Relaxed structures: ScPb2NbO6

The amount of N in ScPb2NbO6 was varied, by putting it in place of one O atom (next to 2 Sc) in cells of 20 and 10 atoms. In each cell the atoms and the lattice relaxed.

N substituting for O (next to 2 Sc) in ScPb2NbO6 (Amm2), 8.33% N, spin-polarized, relaxed in PBEsol (VASP):
20
Lattice="0 5.8199 0.0904 0 0.0923 5.9041 8.0444 0 0" pbc="T T T"
Sc 4.022 2.806 0.101
O 1.904 2.919 0.35
O 6.14 2.919 0.35
O 0 1.527 1.71
N 4.022 4.455 1.652
O 0 4.466 1.797
O 4.022 1.79 1.94
Pb 2.188 3.15 2.746
Pb 5.857 3.15 2.746
Nb 0 0.092 2.904
Sc 4.022 0.147 3.093
O 1.905 0.053 3.321
O 6.139 0.053 3.321
O 4.022 4.367 4.614
O 0 1.512 4.651
O 0 4.417 4.72
O 4.022 1.227 4.899
Nb 0 2.909 5.847
Pb 2.211 5.69 5.81
Pb 5.833 5.69 5.81

N substituting for O (next to 2 Sc) in ScPb2NbO6 (Amm2), 16.7% N, spin-polarized, relaxed in PBEsol (VASP):
10
Lattice="0 2.8477 -2.9264 0 -2.9726 -3.0475 -8.0144 0 0" pbc="T T T"
N -4.007 -1.639 -4.256
O 0 -1.53 -4.249
O 0 1.372 -4.21
O -4.007 1.49 -4.168
Nb 0 -0.104 -3.06
Sc -4.007 -0.056 -2.901
O -6.123 -0.071 -2.62
O -1.891 -0.071 -2.62
Pb -5.812 0.005 -0.253
Pb -2.202 0.005 -0.253
